Relaxed structures: Fe2Ir4GaAl

One point defect at a time was put into Fe2Ir4GaAl: Fe-on-Al antisite; Ir-on-Al antisite; Ga-on-Ir antisite. The perfect cell has 32 atoms. Its lattice was held, and the atoms relaxed.

Fe2Ir4GaAl (P4/mmm), spin-polarized, relaxed in r2SCAN:
{"group": "P4/mmm", "cell": {"a": 4.251, "c": 6.025}, "sites": [["Al", "1c", 0.5, 0.5, 0], ["Fe", "1a", 0, 0, 0], ["Fe", "1d", 0.5, 0.5, 0.5], ["Ga", "1b", 0, 0, 0.5], ["Ir", "4i", 0, 0.5, 0.2485]]}

A neutral Fe-on-Al antisite in Fe2Ir4GaAl (P4/mmm), 32-atom cell, spin-polarized, relaxed in PBEsol:
{"group": "I4/mmm", "cell": {"a": 8.455, "c": 11.961}, "sites": [["Al", "2a", 0, 0, 0], ["Al", "4c", 0, 0.5, 0], ["Fe", "2b", 0, 0, 0.5], ["Fe", "4d", 0, 0.5, 0.25], ["Fe", "4e", 0, 0, 0.2549], ["Fe", "8h", 0.2462, 0.2462, 0.5], ["Ga", "8f", 0.25, 0.25, 0.25], ["Ir", "16n", 0, 0.2493, 0.1242], ["Ir", "16n", 0, 0.2526, 0.375]]}

A neutral Fe-on-Al antisite in Fe2Ir4GaAl (P4/mmm), 32-atom cell, spin-polarized, relaxed in r2SCAN:
{"group": "I4/mmm", "cell": {"a": 8.503, "c": 12.051}, "sites": [["Al", "2b", 0, 0, 0.5], ["Al", "4c", 0, 0.5, 0], ["Fe", "2a", 0, 0, 0], ["Fe", "4d", 0, 0.5, 0.25], ["Fe", "4e", 0, 0, 0.2483], ["Fe", "8h", 0.2494, 0.2494, 0], ["Ga", "8f", 0.25, 0.25, 0.25], ["Ir", "16n", 0, 0.2501, 0.3755], ["Ir", "16n", 0, 0.2517, 0.1244]]}

A neutral Ir-on-Al antisite in Fe2Ir4GaAl (P4/mmm), 32-atom cell, spin-polarized, relaxed in PBEsol:
{"group": "I4/mmm", "cell": {"a": 8.455, "c": 11.961}, "sites": [["Al", "2a", 0, 0, 0], ["Al", "4c", 0, 0.5, 0], ["Fe", "4d", 0, 0.5, 0.25], ["Fe", "4e", 0, 0, 0.2581], ["Fe", "8h", 0.2425, 0.2425, 0.5], ["Ga", "8f", 0.25, 0.25, 0.25], ["Ir", "2b", 0, 0, 0.5], ["Ir", "16n", 0, 0.2473, 0.1231], ["Ir", "16n", 0, 0.2584, 0.372]]}

A neutral Ir-on-Al antisite in Fe2Ir4GaAl (P4/mmm), 32-atom cell, spin-polarized, relaxed in r2SCAN:
{"group": "I4/mmm", "cell": {"a": 8.503, "c": 12.051}, "sites": [["Al", "2b", 0, 0, 0.5], ["Al", "4c", 0, 0.5, 0], ["Fe", "4d", 0, 0.5, 0.25], ["Fe", "4e", 0, 0, 0.2434], ["Fe", "8h", 0.2435, 0.2435, 0], ["Ga", "8f", 0.25, 0.25, 0.25], ["Ir", "2a", 0, 0, 0], ["Ir", "16n", 0, 0.2478, 0.3768], ["Ir", "16n", 0, 0.258, 0.128]]}

A neutral Ga-on-Ir antisite in Fe2Ir4GaAl (P4/mmm), 32-atom cell, spin-polarized, relaxed in PBEsol:
32
Lattice="0 8.4554 0 -8.4554 0 0 4.2277 4.2277 5.9804" pbc="T T T"
Fe 0 0.007 0.012
Fe 0 4.22 0.012
Fe -4.228 4.254 0.024
Fe -4.228 8.429 0.024
Ir -4.228 2.114 1.495
Ga 0 2.114 1.459
Ir -6.36 4.212 1.489
Ir -2.096 4.212 1.489
Ir -4.228 6.342 1.486
Ir 0 6.342 1.496
Ir -6.36 8.471 1.489
Ir -2.096 8.471 1.489
Fe -2.066 2.114 2.964
Fe 2.066 2.114 2.964
Ga -4.228 4.225 2.997
Ga 0 4.27 3.028
Fe -6.306 6.342 2.971
Fe -2.15 6.342 2.971
Ga 0 8.413 3.028
Ga -4.228 8.458 2.997
Ir -2.114 4.229 4.494
Ir 2.114 4.229 4.494
Ir -4.228 6.342 4.536
Ir 0 6.342 4.49
Ir -2.114 8.455 4.494
Ir 2.114 8.455 4.494
Ir -4.228 10.569 4.482
Ir 0 10.569 4.488
Al -2.047 6.342 5.942
Al 2.047 6.342 5.942
Al -2.13 10.569 5.974
Al 2.13 10.569 5.974

A neutral Ga-on-Ir antisite in Fe2Ir4GaAl (P4/mmm), 32-atom cell, spin-polarized, relaxed in r2SCAN:
32
Lattice="0 8.5028 0 -8.5028 0 0 4.2514 4.2514 6.0254" pbc="T T T"
Fe -4.251 4.268 0.018
Fe 0 4.255 0.004
Fe -4.251 8.487 0.018
Fe 0 8.5 0.004
Ir -4.251 2.126 1.504
Ga 0 2.126 1.473
Ir -6.393 4.244 1.497
Ir -2.11 4.244 1.497
Ir -4.251 6.377 1.502
Ir 0 6.377 1.507
Ir -6.393 8.51 1.497
Ir -2.11 8.51 1.497
Fe -2.08 2.126 2.988
Fe 2.08 2.126 2.988
Ga -4.251 4.25 3.016
Ga 0 4.284 3.046
Fe -6.354 6.377 3.003
Fe -2.149 6.377 3.003
Ga -4.251 8.504 3.016
Ga 0 8.47 3.046
Ir -2.126 4.255 4.528
Ir 2.126 4.255 4.528
Ir 0 6.377 4.529
Ir -2.126 8.5 4.528
Ir 2.126 8.5 4.528
Ir -4.251 10.628 4.517
Ir 0 10.628 4.536
Ir -4.251 6.377 4.568
Al -2.069 6.377 5.995
Al 2.069 6.377 5.995
Al -2.14 10.628 6.017
Al 2.14 10.628 6.017
